Relaxed structures: SrLaPSe

In SrLaPSe, every Sr atom was replaced by Ba or Pb. Each began in the structure of SrLaPSe, and the atoms and the lattice relaxed within its symmetry.

SrLaPSe (R3m), relaxed in HSE06 (our DFT code):
{"group": "R3m", "cell": {"a": 4.351, "c": 21.504}, "sites": [["La", "3a", 0, 0, 0.4895], ["P", "3a", 0, 0, 0.7521], ["Se", "3a", 0, 0, 0.2436], ["Sr", "3a", 0, 0, 0.9999]]}

SrLaPSe (R3m), relaxed in LAK (VASP):
{"group": "R3m", "cell": {"a": 4.4, "c": 21.74}, "sites": [["La", "3a", 0, 0, 0.511], ["P", "3a", 0, 0, 0.2483], ["Se", "3a", 0, 0, 0.7557], ["Sr", "3a", 0, 0, 0]]}

BaLaPSe (R3m), relaxed in PBEsol (our DFT code):
{"group": "R3m", "cell": {"a": 4.387, "c": 22.112}, "sites": [["Ba", "3a", 0, 0, 0.9993], ["La", "3a", 0, 0, 0.4906], ["P", "3a", 0, 0, 0.7565], ["Se", "3a", 0, 0, 0.2387]]}

BaLaPSe (R3m), relaxed in r2SCAN (our DFT code):
{"group": "R3m", "cell": {"a": 4.451, "c": 22.453}, "sites": [["Ba", "3a", 0, 0, 0.9996], ["La", "3a", 0, 0, 0.4902], ["P", "3a", 0, 0, 0.7565], ["Se", "3a", 0, 0, 0.2388]]}

BaLaPSe (R3m), relaxed in LAK (VASP):
{"group": "R3m", "cell": {"a": 4.496, "c": 22.679}, "sites": [["Ba", "3a", 0, 0, 0.0001], ["La", "3a", 0, 0, 0.5104], ["P", "3a", 0, 0, 0.2436], ["Se", "3a", 0, 0, 0.7608]]}

PbLaPSe (R3m), relaxed in PBEsol (our DFT code):
{"group": "R3m", "cell": {"a": 4.243, "c": 21.444}, "sites": [["La", "3a", 0, 0, 0.4916], ["P", "3a", 0, 0, 0.7481], ["Pb", "3a", 0, 0, 0.0078], ["Se", "3a", 0, 0, 0.2376]]}

PbLaPSe (R3m), relaxed in r2SCAN (our DFT code):
{"group": "R3m", "cell": {"a": 4.302, "c": 21.831}, "sites": [["La", "3a", 0, 0, 0.508], ["P", "3a", 0, 0, 0.2523], ["Pb", "3a", 0, 0, 0.9909], ["Se", "3a", 0, 0, 0.7637]]}

PbLaPSe (R3m), relaxed in LAK (VASP):
{"group": "R3m", "cell": {"a": 4.365, "c": 22.388}, "sites": [["La", "3a", 0, 0, 0.5078], ["P", "3a", 0, 0, 0.2519], ["Pb", "3a", 0, 0, 0.989], ["Se", "3a", 0, 0, 0.7663]]}

BaLaPSe (R3m), held on the lattice of SrLaPSe, relaxed in HSE06 (our DFT code):
{"group": "R3m", "cell": {"a": 4.351, "c": 21.503}, "sites": [["Ba", "3a", 0, 0, 0.0008], ["La", "3a", 0, 0, 0.5093], ["P", "3a", 0, 0, 0.2442], ["Se", "3a", 0, 0, 0.7605]]}

BaLaPSe (R3m), held on the lattice of SrLaPSe, relaxed in PBEsol (our DFT code):
{"group": "R3m", "cell": {"a": 4.307, "c": 21.209}, "sites": [["Ba", "3a", 0, 0, 0.9987], ["La", "3a", 0, 0, 0.4911], ["P", "3a", 0, 0, 0.7559], ["Se", "3a", 0, 0, 0.2394]]}

BaLaPSe (R3m), held on the lattice of SrLaPSe, relaxed in r2SCAN (our DFT code):
{"group": "R3m", "cell": {"a": 4.363, "c": 21.532}, "sites": [["Ba", "3a", 0, 0, 0.999], ["La", "3a", 0, 0, 0.4908], ["P", "3a", 0, 0, 0.7559], ["Se", "3a", 0, 0, 0.2394]]}

BaLaPSe (R3m), held on the lattice of SrLaPSe, relaxed in LAK (VASP):
{"group": "R3m", "cell": {"a": 4.4, "c": 21.742}, "sites": [["Ba", "3a", 0, 0, 0.9994], ["La", "3a", 0, 0, 0.4903], ["P", "3a", 0, 0, 0.7557], ["Se", "3a", 0, 0, 0.2397]]}
